Relaxed structures: Sr2OBrI

In Sr2OBrI, every Sr atom was replaced by Ca or Ba. Each began in the structure of Sr2OBrI, and the atoms and the lattice relaxed within its symmetry.

Sr2OBrI (C2/m), relaxed in PBEsol:
{"group": "C2/m", "cell": {"a": 15.632, "b": 4.352, "c": 9.52, "beta": 97.82}, "sites": [["Br", "4i", 0.0317, 0, 0.7141], ["I", "4i", 0.177, 0.5, 0.1515], ["O", "4i", 0.1912, 0.5, 0.5674], ["Sr", "4i", 0.1594, 0, 0.4558], ["Sr", "4i", 0.1609, 0.5, 0.791]]}

Sr2OBrI (C2/m), relaxed in r2SCAN+D4:
{"group": "C2/m", "cell": {"a": 15.719, "b": 4.393, "c": 9.603, "beta": 98.71}, "sites": [["Br", "4i", 0.0328, 0, 0.7145], ["I", "4i", 0.1736, 0.5, 0.1488], ["O", "4i", 0.1912, 0.5, 0.5669], ["Sr", "4i", 0.159, 0, 0.4554], ["Sr", "4i", 0.1627, 0.5, 0.7903]]}

Ca2OBrI (C2/m), relaxed in PBEsol:
{"group": "C2/m", "cell": {"a": 14.816, "b": 4.135, "c": 9.132, "beta": 101.52}, "sites": [["Br", "4i", 0.0362, 0, 0.7164], ["Ca", "4i", 0.1608, 0, 0.4579], ["Ca", "4i", 0.1695, 0.5, 0.7836], ["I", "4i", 0.167, 0.5, 0.1376], ["O", "4i", 0.1919, 0.5, 0.5623]]}

Ca2OBrI (C2/m), relaxed in r2SCAN+D4:
{"group": "C2/m", "cell": {"a": 14.869, "b": 4.169, "c": 9.205, "beta": 102.32}, "sites": [["Br", "4i", 0.0371, 0, 0.7156], ["Ca", "4i", 0.1604, 0, 0.4577], ["Ca", "4i", 0.1709, 0.5, 0.7829], ["I", "4i", 0.1644, 0.5, 0.1344], ["O", "4i", 0.1919, 0.5, 0.5619]]}

Ba2OBrI (C2/m), relaxed in PBEsol (doubtful: two programs disagree under PBEsol):
{"group": "C2/m", "cell": {"a": 16.484, "b": 4.602, "c": 9.835, "beta": 93.6}, "sites": [["Ba", "4i", 0.1517, 0.5, 0.7992], ["Ba", "4i", 0.1586, 0, 0.4551], ["Br", "4i", 0.0272, 0, 0.7132], ["I", "4i", 0.1885, 0.5, 0.165], ["O", "4i", 0.1911, 0.5, 0.5746]]}

Ba2OBrI (C2/m), relaxed in r2SCAN+D4:
{"group": "C2/m", "cell": {"a": 16.579, "b": 4.657, "c": 9.94, "beta": 93.63}, "sites": [["Ba", "4i", 0.1518, 0.5, 0.7993], ["Ba", "4i", 0.1584, 0, 0.4561], ["Br", "4i", 0.0262, 0, 0.7153], ["I", "4i", 0.1863, 0.5, 0.1646], ["O", "4i", 0.1907, 0.5, 0.5755]]}

Ba2OBrI (C2/m), held on the lattice of Sr2OBrI, relaxed in r2SCAN:
{"group": "C2/m", "cell": {"a": 15.825, "b": 4.41, "c": 9.656, "beta": 98.94}, "sites": [["Ba", "4i", 0.1498, 0, 0.4554], ["Ba", "4i", 0.1735, 0.5, 0.81], ["Br", "4i", 0.0366, 0, 0.731], ["I", "4i", 0.1537, 0.5, 0.1585], ["O", "4i", 0.1939, 0.5, 0.5768]]}

Ba2OBrI (C2/m), held on the lattice of Sr2OBrI, relaxed in PBEsol:
{"group": "C2/m", "cell": {"a": 15.632, "b": 4.352, "c": 9.52, "beta": 97.82}, "sites": [["Ba", "4i", 0.1499, 0, 0.4571], ["Ba", "4i", 0.1696, 0.5, 0.8125], ["Br", "4i", 0.0332, 0, 0.7333], ["I", "4i", 0.1587, 0.5, 0.1646], ["O", "4i", 0.1936, 0.5, 0.5783]]}

Ba2OBrI (C2/m), held on the lattice of Sr2OBrI, relaxed in r2SCAN+D4:
{"group": "C2/m", "cell": {"a": 15.719, "b": 4.393, "c": 9.604, "beta": 98.73}, "sites": [["Ba", "4i", 0.1489, 0, 0.4561], ["Ba", "4i", 0.1748, 0.5, 0.8118], ["Br", "4i", 0.0369, 0, 0.7341], ["I", "4i", 0.1516, 0.5, 0.159], ["O", "4i", 0.194, 0.5, 0.5772]]}
